Tetragonal NbCrCSi from first principles

This crystal was derived from HfTaCSi (P4/mmm; itself made from TaC by substitution) by replacing Hf by Nb, then replacing Ta by Cr.

How was it computed?
The geometry is from PBE (VASP, 520 eV cutoff) under symmetry constraints. Single-point runs followed with all-electron LDA (VWN) (FLEUR). Values from the machine-learned potential MACE-MPA-0 follow a separate relaxation.

Computing times, on virtual CPUs of a shared server
Method | k-points | One run
PBE (VASP) | 11×11×8 | not given
LDA (VWN) (FLEUR) | 11×11×8 | 5.2 min on 2 CPUs
MACE-MPA-0 | n/a | under 1 s on 1 CPU
One run is the wall time to compute the 4-atom cell from scratch, at fixed geometry with those k-points, plus any analysis of its bands, orbitals and charges, which differs between methods.

A machine-learned potential finds that this structure, once disturbed, distorts and gains at least 304 meV per atom. The formation energy's elemental references include diamond-cubic C. Bulk NbCrCSi was computed with parallel spins. At its relaxed geometry under PBE, the lower of two antiparallel starts ends about 40 meV per magnetic atom higher, and no other order was tried.

Where are the atoms?
data_NbCrCSi
_symmetry_space_group_name_H-M 'P4/mmm'
_symmetry_Int_Tables_number 123
_cell_length_a 3.238
_cell_length_b 3.238
_cell_length_c 4.946
_cell_angle_alpha 90
_cell_angle_beta 90
_cell_angle_gamma 90
loop_
_atom_site_label
_atom_site_fract_x
_atom_site_fract_y
_atom_site_fract_z
C1 0 0 0.5
Si1 0.5 0.5 0
Nb1 0.5 0.5 0.5
Cr1 0 0 0

What does the calculation predict?
Property | PBE | MACE-MPA-0 | LDA (VWN)
Formation energy (eV/atom) | 0.210 | 0.148 | n/a
Spin moment per atom (μB) | 0.43 | n/a | 0.36
Volume per atom (Å³) | 12.96 | 12.46 | n/a
Bulk modulus (GPa) | n/a | 125 | n/a

It has no band gap in PBE, and the states at the Fermi level are mainly Cr d and Nb d.

What is known of its stability?
At 0 K, MACE-MPA-0 finds it unstable, with imaginary vibration at the zone centre (down to 177i cm⁻¹). In PBE it is unstable against its elements.